Relaxed structures: Ta2AsP

Biaxial strain was applied to Ta2AsP in the (001) plane. Positive strain is tensile. Indices refer to the conventional cell of the ordered crystal (Imm2). On the tetragonal axes of the simpler crystal in which P and As aren't told apart, (001) is of the type {001}. The atoms and the rest of the lattice relaxed, so that the only stress is the imposed one.

Ta2AsP (Imm2), relaxed in rSCAN (GPAW):
{"group": "Imm2", "cell": {"a": 3.363, "b": 3.398, "c": 11.566}, "sites": [["As", "2b", 0, 0.5, 0.6669], ["P", "2a", 0, 0, 0.9173], ["Ta", "2a", 0, 0, 0.4956], ["Ta", "2b", 0, 0.5, 0.2549]]}

Ta2AsP (Imm2), relaxed in vdW-DF-C09 (SIESTA):
{"group": "Imm2", "cell": {"a": 3.364, "b": 3.403, "c": 11.492}, "sites": [["As", "2b", 0, 0.5, 0.6671], ["P", "2a", 0, 0, 0.9177], ["Ta", "2a", 0, 0, 0.495], ["Ta", "2b", 0, 0.5, 0.255]]}

Ta2AsP (Imm2), -1% biaxial strain in the (001) plane, relaxed in rSCAN (GPAW):
{"group": "Imm2", "cell": {"a": 3.329, "b": 3.364, "c": 11.678}, "sites": [["As", "2a", 0, 0, 0.6664], ["P", "2b", 0, 0.5, 0.917], ["Ta", "2a", 0, 0, 0.2554], ["Ta", "2b", 0, 0.5, 0.496]]}

Ta2AsP (Imm2), -1% biaxial strain in the (001) plane, relaxed in vdW-DF-C09 (SIESTA):
{"group": "Imm2", "cell": {"a": 3.33, "b": 3.369, "c": 11.611}, "sites": [["As", "2a", 0, 0, 0.6665], ["P", "2b", 0, 0.5, 0.9173], ["Ta", "2a", 0, 0, 0.2555], ["Ta", "2b", 0, 0.5, 0.4954]]}

Ta2AsP (Imm2), -2% biaxial strain in the (001) plane, relaxed in rSCAN (GPAW):
{"group": "Imm2", "cell": {"a": 3.296, "b": 3.33, "c": 11.797}, "sites": [["As", "2a", 0, 0, 0.6658], ["P", "2b", 0, 0.5, 0.9166], ["Ta", "2a", 0, 0, 0.2559], ["Ta", "2b", 0, 0.5, 0.4964]]}

Ta2AsP (Imm2), -2% biaxial strain in the (001) plane, relaxed in vdW-DF-C09 (SIESTA):
{"group": "Imm2", "cell": {"a": 3.297, "b": 3.335, "c": 11.737}, "sites": [["As", "2a", 0, 0, 0.6659], ["P", "2b", 0, 0.5, 0.9168], ["Ta", "2a", 0, 0, 0.2561], ["Ta", "2b", 0, 0.5, 0.496]]}

Ta2AsP (Imm2), -3% biaxial strain in the (001) plane, relaxed in rSCAN (GPAW):
{"group": "Imm2", "cell": {"a": 3.262, "b": 3.296, "c": 11.923}, "sites": [["As", "2b", 0, 0.5, 0.6653], ["P", "2a", 0, 0, 0.9162], ["Ta", "2a", 0, 0, 0.4969], ["Ta", "2b", 0, 0.5, 0.2564]]}

Ta2AsP (Imm2), -3% biaxial strain in the (001) plane, relaxed in vdW-DF-C09 (SIESTA):
{"group": "Imm2", "cell": {"a": 3.263, "b": 3.301, "c": 11.87}, "sites": [["As", "2b", 0, 0.5, 0.6652], ["P", "2a", 0, 0, 0.9163], ["Ta", "2a", 0, 0, 0.4965], ["Ta", "2b", 0, 0.5, 0.2567]]}

Ta2AsP (Imm2), -3% biaxial strain in the (001) plane, other dimensions held, relaxed in rSCAN (GPAW):
{"group": "Imm2", "cell": {"a": 3.262, "b": 3.296, "c": 11.566}, "sites": [["As", "2b", 0, 0.5, 0.6659], ["P", "2a", 0, 0, 0.9169], ["Ta", "2a", 0, 0, 0.4964], ["Ta", "2b", 0, 0.5, 0.2555]]}

Ta2AsP (Imm2), -3% biaxial strain in the (001) plane, other dimensions held, relaxed in vdW-DF-C09 (SIESTA):
{"group": "Imm2", "cell": {"a": 3.263, "b": 3.301, "c": 11.492}, "sites": [["As", "2b", 0, 0.5, 0.6661], ["P", "2a", 0, 0, 0.9172], ["Ta", "2a", 0, 0, 0.4958], ["Ta", "2b", 0, 0.5, 0.2556]]}
